Relaxed structures: Rb2NiCl5

In Rb2NiCl5, every Rb atom was replaced by Na, K or Tl. Each began in the structure of Rb2NiCl5, and the atoms and the lattice relaxed within its symmetry.

Rb2NiCl5 (I4mm), spin-polarized, relaxed in r2SCAN (our DFT code):
{"group": "I4mm", "cell": {"a": 7.1, "c": 9.379}, "sites": [["Cl", "2a", 0, 0, 0.0206], ["Cl", "8c", 0.219, 0.219, 0.746], ["Ni", "2a", 0, 0, 0.7764], ["Rb", "4b", 0, 0.5, 0.4992]]}

Rb2NiCl5 (I4mm), spin-polarized, relaxed in PBEsol (our DFT code):
{"group": "I4mm", "cell": {"a": 7.028, "c": 9.19}, "sites": [["Cl", "2a", 0, 0, 0.0227], ["Cl", "8c", 0.219, 0.219, 0.746], ["Ni", "2a", 0, 0, 0.7754], ["Rb", "4b", 0, 0.5, 0.4987]]}

Rb2NiCl5 (I4mm), spin-polarized, relaxed in LDA (GPAW):
{"group": "I4mm", "cell": {"a": 6.813, "c": 8.881}, "sites": [["Cl", "2a", 0, 0, 0.0283], ["Cl", "8c", 0.2237, 0.2237, 0.7453], ["Ni", "2a", 0, 0, 0.7753], ["Rb", "4b", 0, 0.5, 0.4973]]}

Rb2NiCl5 (I4mm), spin-polarized, relaxed in HISS (our DFT code):
{"group": "I4mm", "cell": {"a": 7.128, "c": 9.504}, "sites": [["Cl", "2a", 0, 0, 0.0172], ["Cl", "8c", 0.2162, 0.2162, 0.7461], ["Ni", "2a", 0, 0, 0.7763], ["Rb", "4b", 0, 0.5, 0.0007]]}

Na2NiCl5 (I4mm), spin-polarized, unstable to distortion according to a learned potential, relaxed in PBEsol (our DFT code) (doubtful: it relaxed to a cell whose proportions differ from the given one's by over 8%):
{"group": "I4mm", "cell": {"a": 6.905, "c": 7.82}, "sites": [["Cl", "2a", 0, 0, 0.0534], ["Cl", "8c", 0.2225, 0.2225, 0.7351], ["Na", "4b", 0, 0.5, 0.0087], ["Ni", "2a", 0, 0, 0.7683]]}

Na2NiCl5 (I4mm), spin-polarized, unstable to distortion according to a learned potential, relaxed in LDA (GPAW) (doubtful: it relaxed to a cell whose proportions differ from the given one's by over 8%):
{"group": "I4mm", "cell": {"a": 6.806, "c": 7.379}, "sites": [["Cl", "2a", 0, 0, 0.0692], ["Cl", "8c", 0.2236, 0.2236, 0.7364], ["Na", "4b", 0, 0.5, 0.4966], ["Ni", "2a", 0, 0, 0.7711]]}

Na2NiCl5 (I4mm), spin-polarized, unstable to distortion according to a learned potential, relaxed in HSE06 (our DFT code) (doubtful: it relaxed to a cell whose proportions differ from the given one's by over 8%):
{"group": "I4mm", "cell": {"a": 6.949, "c": 9.655}, "sites": [["Cl", "2a", 0, 0, 0.9872], ["Cl", "8c", 0.2224, 0.2224, 0.7189], ["Na", "4b", 0, 0.5, 0.0832], ["Ni", "2a", 0, 0, 0.7503]]}

Na2NiCl5 (I4mm), spin-polarized, unstable to distortion according to a learned potential, relaxed in HISS (our DFT code) (doubtful: it relaxed to a cell whose proportions differ from the given one's by over 8%):
{"group": "I4mm", "cell": {"a": 6.899, "c": 9.561}, "sites": [["Cl", "2a", 0, 0, 0.9899], ["Cl", "8c", 0.2227, 0.2227, 0.72], ["Na", "4b", 0, 0.5, 0.0789], ["Ni", "2a", 0, 0, 0.7516]]}

K2NiCl5 (I4mm), spin-polarized, relaxed in r2SCAN (our DFT code):
{"group": "I4mm", "cell": {"a": 7.01, "c": 8.91}, "sites": [["Cl", "2a", 0, 0, 0.0302], ["Cl", "8c", 0.2216, 0.2216, 0.7441], ["K", "4b", 0, 0.5, 0.4989], ["Ni", "2a", 0, 0, 0.7751]]}

K2NiCl5 (I4mm), spin-polarized, relaxed in PBEsol (our DFT code):
{"group": "I4mm", "cell": {"a": 6.944, "c": 8.736}, "sites": [["Cl", "2a", 0, 0, 0.0329], ["Cl", "8c", 0.2216, 0.2216, 0.744], ["K", "4b", 0, 0.5, 0.498], ["Ni", "2a", 0, 0, 0.7745]]}

K2NiCl5 (I4mm), spin-polarized, relaxed in LDA (GPAW):
{"group": "I4mm", "cell": {"a": 6.772, "c": 8.344}, "sites": [["Cl", "2a", 0, 0, 0.0411], ["Cl", "8c", 0.225, 0.225, 0.7429], ["K", "4b", 0, 0.5, 0.4961], ["Ni", "2a", 0, 0, 0.7744]]}

K2NiCl5 (I4mm), spin-polarized, relaxed in HSE06 (our DFT code):
{"group": "I4mm", "cell": {"a": 7.078, "c": 9.149}, "sites": [["Cl", "2a", 0, 0, 0.0245], ["Cl", "8c", 0.2186, 0.2186, 0.7443], ["K", "4b", 0, 0.5, 0.0013], ["Ni", "2a", 0, 0, 0.7749]]}

K2NiCl5 (I4mm), spin-polarized, relaxed in HISS (our DFT code):
{"group": "I4mm", "cell": {"a": 7.025, "c": 9.108}, "sites": [["Cl", "2a", 0, 0, 0.0247], ["Cl", "8c", 0.2191, 0.2191, 0.7441], ["K", "4b", 0, 0.5, 0.0016], ["Ni", "2a", 0, 0, 0.7749]]}

Tl2NiCl5 (I4mm), spin-polarized, relaxed in PBEsol (our DFT code):
{"group": "I4mm", "cell": {"a": 6.921, "c": 8.88}, "sites": [["Cl", "2a", 0, 0, 0.0272], ["Cl", "8c", 0.2218, 0.2218, 0.7429], ["Ni", "2a", 0, 0, 0.7729], ["Tl", "4b", 0, 0.5, 0.0038]]}

Tl2NiCl5 (I4mm), spin-polarized, relaxed in LDA (GPAW):
{"group": "I4mm", "cell": {"a": 6.765, "c": 8.555}, "sites": [["Cl", "2a", 0, 0, 0.0343], ["Cl", "8c", 0.2247, 0.2247, 0.7426], ["Ni", "2a", 0, 0, 0.7738], ["Tl", "4b", 0, 0.5, 0.0005]]}

Tl2NiCl5 (I4mm), spin-polarized, relaxed in HSE06 (our DFT code):
{"group": "I4mm", "cell": {"a": 7.081, "c": 9.511}, "sites": [["Cl", "2a", 0, 0, 0.0132], ["Cl", "8c", 0.2184, 0.2184, 0.7423], ["Ni", "2a", 0, 0, 0.772], ["Tl", "4b", 0, 0.5, 0.0124]]}

Tl2NiCl5 (I4mm), spin-polarized, relaxed in HISS (our DFT code):
{"group": "I4mm", "cell": {"a": 6.998, "c": 9.446}, "sites": [["Cl", "2a", 0, 0, 0.0145], ["Cl", "8c", 0.2198, 0.2198, 0.7426], ["Ni", "2a", 0, 0, 0.7723], ["Tl", "4b", 0, 0.5, 0.011]]}

K2NiCl5 (I4mm), held on the lattice of Rb2NiCl5, spin-polarized, relaxed in r2SCAN (our DFT code):
{"group": "I4mm", "cell": {"a": 7.1, "c": 9.379}, "sites": [["Cl", "2a", 0, 0, 0.0189], ["Cl", "8c", 0.2192, 0.2192, 0.7448], ["K", "4b", 0, 0.5, 0.0033], ["Ni", "2a", 0, 0, 0.7748]]}

K2NiCl5 (I4mm), held on the lattice of Rb2NiCl5, spin-polarized, relaxed in PBEsol (our DFT code):
{"group": "I4mm", "cell": {"a": 7.028, "c": 9.189}, "sites": [["Cl", "2a", 0, 0, 0.0212], ["Cl", "8c", 0.2192, 0.2192, 0.745], ["K", "4b", 0, 0.5, 0.0021], ["Ni", "2a", 0, 0, 0.774]]}

K2NiCl5 (I4mm), held on the lattice of Rb2NiCl5, spin-polarized, relaxed in LDA (GPAW):
{"group": "I4mm", "cell": {"a": 6.814, "c": 8.88}, "sites": [["Cl", "2a", 0, 0, 0.027], ["Cl", "8c", 0.224, 0.224, 0.7447], ["K", "4b", 0, 0.5, 0.4996], ["Ni", "2a", 0, 0, 0.7742]]}

K2NiCl5 (I4mm), held on the lattice of Rb2NiCl5, spin-polarized, relaxed in HSE06 (our DFT code):
{"group": "I4mm", "cell": {"a": 7.195, "c": 9.564}, "sites": [["Cl", "2a", 0, 0, 0.0139], ["Cl", "8c", 0.2155, 0.2155, 0.7439], ["K", "4b", 0, 0.5, 0.008], ["Ni", "2a", 0, 0, 0.7739]]}

K2NiCl5 (I4mm), held on the lattice of Rb2NiCl5, spin-polarized, relaxed in HISS (our DFT code):
{"group": "I4mm", "cell": {"a": 7.129, "c": 9.504}, "sites": [["Cl", "2a", 0, 0, 0.0147], ["Cl", "8c", 0.2163, 0.2163, 0.7438], ["K", "4b", 0, 0.5, 0.0079], ["Ni", "2a", 0, 0, 0.7739]]}
